Relaxed structures: Ba2LaFeO6

One point defect at a time was put into Ba2LaFeO6: O vacancy; Ba vacancy; O interstitial. The perfect cell has 30 atoms. Its lattice was held, and the atoms relaxed.

A neutral O vacancy in Ba2LaFeO6 (Fm-3m), 30-atom cell, spin-polarized, not the ground state, relaxed in r2SCAN:
{"group": "Fmm2", "cell": {"a": 8.391, "b": 25.174, "c": 8.391}, "sites": [["Ba", "8b", 0.25, 0.25, 0.4156], ["Ba", "16e", 0.2426, 0.0885, 0.4218], ["Fe", "4a", 0, 0, 0.1789], ["Fe", "8c", 0, 0.1665, 0.6699], ["La", "4a", 0, 0, 0.6725], ["La", "8c", 0, 0.1678, 0.1645], ["O", "4a", 0, 0, 0.4099], ["O", "8c", 0, 0.0715, 0.1257], ["O", "8c", 0, 0.0908, 0.6833], ["O", "8c", 0, 0.1623, 0.4444], ["O", "8c", 0, 0.1691, 0.8892], ["O", "8c", 0, 0.2405, 0.6597], ["O", "8d", 0.2194, 0, 0.1652], ["O", "16e", 0.2245, 0.1659, 0.6681]]}

A neutral O vacancy in Ba2LaFeO6 (Fm-3m), 30-atom cell, spin-polarized, not the ground state, relaxed in PBEsol:
{"group": "Fmm2", "cell": {"a": 8.327, "b": 24.98, "c": 8.327}, "sites": [["Ba", "8b", 0.25, 0.25, 0.416], ["Ba", "16e", 0.2423, 0.0883, 0.4223], ["Fe", "4a", 0, 0, 0.1766], ["Fe", "8c", 0, 0.1666, 0.6701], ["La", "4a", 0, 0, 0.6732], ["La", "8c", 0, 0.1675, 0.1648], ["O", "4a", 0, 0, 0.4094], ["O", "8c", 0, 0.072, 0.1267], ["O", "8c", 0, 0.0908, 0.6832], ["O", "8c", 0, 0.1622, 0.4433], ["O", "8c", 0, 0.1695, 0.8908], ["O", "8c", 0, 0.2406, 0.6609], ["O", "8d", 0.2201, 0, 0.1624], ["O", "16e", 0.2238, 0.1659, 0.6678]]}

A neutral Ba vacancy in Ba2LaFeO6 (Fm-3m), 30-atom cell, spin-polarized, not the ground state, relaxed in r2SCAN:
{"group": "I-4m2", "cell": {"a": 5.934, "c": 25.174}, "sites": [["Ba", "2d", 0, 0.5, 0.75], ["Ba", "4f", 0, 0.5, 0.0863], ["Ba", "4f", 0, 0.5, 0.5819], ["Fe", "2a", 0, 0, 0], ["Fe", "4e", 0, 0, 0.3349], ["La", "2b", 0, 0, 0.5], ["La", "4e", 0, 0, 0.1719], ["O", "4e", 0, 0, 0.0746], ["O", "4e", 0, 0, 0.2638], ["O", "4e", 0, 0, 0.4092], ["O", "8g", 0.2206, 0.2206, 0], ["O", "16j", 0.2148, 0.2268, 0.6624]]}

A neutral Ba vacancy in Ba2LaFeO6 (Fm-3m), 30-atom cell, spin-polarized, not the ground state, relaxed in PBEsol:
{"group": "I-4m2", "cell": {"a": 5.888, "c": 24.98}, "sites": [["Ba", "2d", 0, 0.5, 0.75], ["Ba", "4f", 0, 0.5, 0.0868], ["Ba", "4f", 0, 0.5, 0.5826], ["Fe", "2a", 0, 0, 0], ["Fe", "4e", 0, 0, 0.3347], ["La", "2b", 0, 0, 0.5], ["La", "4e", 0, 0, 0.1718], ["O", "4e", 0, 0, 0.0747], ["O", "4e", 0, 0, 0.2636], ["O", "4e", 0, 0, 0.4095], ["O", "8g", 0.2211, 0.2211, 0], ["O", "16j", 0.2158, 0.2286, 0.6619]]}

A neutral O interstitial in Ba2LaFeO6 (Fm-3m), 30-atom cell, spin-polarized, not the ground state, relaxed in r2SCAN:
31
Lattice="-4.1957 0 4.1957 -4.1957 0 -4.1957 4.1957 -12.5871 0" pbc="T T T"
O 0.061 -8.304 -2.324
O -4.135 -4.205 -2.324
Ba -2.041 -10.242 -2.069
Ba -2.078 -6.227 -2.084
Ba -2.118 -2.088 -2.104
O -0.252 -12.548 -1.875
O 1.753 -12.548 -0.258
Fe -0.091 -12.548 -0.112
O -0.045 -10.66 -0.068
O -4.241 -1.849 -0.068
O -4.193 -10.192 0.023
Fe -4.179 -8.329 0.011
O -2.316 -8.315 -0.019
La 0.021 -8.346 0.019
O 2.351 -8.311 0.039
O -4.181 -6.476 -0.003
O 0.015 -6.033 -0.003
O -6.512 -4.194 -0.019
La -4.174 -4.163 0.019
O -1.845 -4.198 0.039
Fe 0.017 -4.18 0.011
O 0.003 -2.317 0.023
La 4.098 -12.548 0.065
O -1.856 -12.548 0.338
O -0.108 -12.548 1.788
Ba -2.118 -10.421 2.092
Ba -2.078 -6.282 2.112
Ba -2.041 -2.268 2.127
O -0.014 -8.337 2.343
O -4.209 -4.173 2.343
O 1.199 -12.548 2.356

A neutral O interstitial in Ba2LaFeO6 (Fm-3m), 30-atom cell, spin-polarized, not the ground state, relaxed in PBEsol:
31
Lattice="-4.1634 0 4.1634 -4.1634 0 -4.1634 4.1634 -12.4902 0" pbc="T T T"
O 0.077 -8.239 -2.299
O -4.086 -4.174 -2.299
Ba -2.058 -6.176 -2.063
Ba -2.108 -2.075 -2.089
Ba -2.015 -10.148 -2.048
O -0.279 -12.452 -1.874
O 1.733 -12.452 -0.281
Fe -0.102 -12.452 -0.118
O -0.054 -10.57 -0.08
O -4.217 -1.843 -0.08
O -4.158 -10.122 0.027
Fe -4.144 -8.265 0.014
La 0.024 -8.282 0.024
O -2.291 -8.247 -0.028
O -4.148 -6.422 -0.003
O 0.015 -5.991 -0.003
O -6.454 -4.166 -0.028
La -4.139 -4.131 0.024
Fe 0.02 -4.148 0.014
O 0.005 -2.291 0.027
La 4.058 -12.452 0.057
O 2.332 -8.245 0.055
O -1.832 -4.168 0.055
O -1.859 -12.452 0.358
O -0.096 -12.452 1.766
Ba -2.108 -10.338 2.075
Ba -2.058 -6.237 2.101
Ba -2.015 -2.265 2.115
O 1.205 -12.452 2.326
O -0.022 -8.277 2.325
O -4.186 -4.136 2.325
